Relaxed structures: PtIn2

The amount of Mg in PtIn2 was varied, by putting it in place of one In atom in cells of 24, 12 and 6 atoms. In each cell the atoms and the lattice relaxed.

Mg substituting for In in PtIn2 (Fm-3m), 6.25% Mg, relaxed in PBEsol (GPAW):
{"group": "F-43m", "cell": {"a": 12.705}, "sites": [["In", "4b", 0, 0, 0.5], ["In", "4c", 0.25, 0.25, 0.25], ["In", "4d", 0.25, 0.25, 0.75], ["In", "24f", 0, 0, 0.248], ["In", "24g", 0.0009, 0.25, 0.75], ["Mg", "4a", 0, 0, 0], ["Pt", "16e", 0.1247, 0.1247, 0.6247], ["Pt", "16e", 0.1254, 0.1254, 0.1254]]}

Mg substituting for In in PtIn2 (Fm-3m), 12.5% Mg, relaxed in PBEsol (GPAW):
{"group": "P-43m", "cell": {"a": 6.344}, "sites": [["In", "1a", 0, 0, 0], ["In", "3c", 0, 0.5, 0.5], ["In", "3d", 0, 0, 0.5], ["Mg", "1b", 0.5, 0.5, 0.5], ["Pt", "4e", 0.2498, 0.2498, 0.7502]]}

Mg substituting for In in PtIn2 (Fm-3m), 25% Mg, relaxed in PBEsol (GPAW):
6
Lattice="-3.1646 0 3.1646 -3.1646 0 -3.1646 0 -6.3252 0" pbc="T T T"
Mg -1.582 -4.744 -1.582
In -1.582 -1.581 -1.582
Pt -3.165 -3.159 0
Pt 0 -0.003 0
In -1.582 -4.744 1.582
In -1.582 -1.581 1.582
